Crystal record: Sr3ZnN (Pm-3m)

This crystal was built from Mg3ZnN (Pm-3m) by replacing Mg by Sr.

Method
The geometry is from r2SCAN (our DFT code, 500 eV cutoff) under symmetry constraints. Values from PBEsol (our DFT code) follow a separate relaxation.

Computing times, on virtual CPUs of a shared AMD EPYC server
Method | k-points | One run
r2SCAN (our DFT code) | 7×7×7 | 12 s on 1 CPU
PBEsol (our DFT code) | 7×7×7 | 7.6 s on 1 CPU
SCAN (GPAW) | 7×7×7 | not given
mBEEF (VASP) | 7×7×7 | not given
HSE06 (our DFT code) | 6×6×6 | 43 s on 2 CPUs
HSE03 (our DFT code) | 6×6×6 | 36 s on 2 CPUs
One run is the wall time to compute the 5-atom cell from scratch, at fixed geometry with those k-points, plus any analysis of its bands, orbitals and charges, which differs between methods.

The plasma energy is the unscreened one, from the bands' slopes on the Fermi surface, which was sampled on a fine grid of its own, and not on the k-mesh. It is not the plasmon's energy, which is shifted by transitions between bands. Among metals that have been measured, Drude fits to optical data mostly come within 10% of such values for simple and noble metals. They are up to about 40% lower for transition metals and their compounds, and lower still for strongly correlated ones. The product ρλ of resistivity and mean free path follows from the Fermi surface alone, which was sampled on a fine grid of its own, and not on the k-mesh. It assumes one mean free path λ for all electrons, and gives neither ρ nor λ by itself. The smaller it is, the less resistivity a thin film's or wire's surfaces add. As a guide to real films it is rough: among metals that have been measured, fits to resistivity against thickness match it for some, and are larger for most, at times tenfold.

Structure
The crystal is cubic, Pm-3m (No. 221), with a = 5.235 Å. Its sites are N 1b (1/2, 1/2, 1/2); Sr 3c (0, 1/2, 1/2); Zn 1a (0, 0, 0).

Properties
Property | Method and value
Formation energy (eV/atom) | r2SCAN gives −0.402, PBEsol gives −0.352
Volume per atom (Å³) | r2SCAN gives 28.69, PBEsol gives 27.76
Drude plasma energy (mean over directions), in eV | r2SCAN gives 3.03, PBEsol gives 3.00
Resistivity times mean free path, ρλ (mean over directions), in 10⁻¹⁶ Ω m² | r2SCAN gives 23.6, PBEsol gives 21.9

It has no band gap in r2SCAN. It has none in HSE06 or HSE03 either.

Stability
At 0 K, PBEsol finds an imaginary vibration in a supercell of 40 atoms, which may only come from too few k-points, though PBEsol in the program VASP finds no imaginary vibration at the zone centre.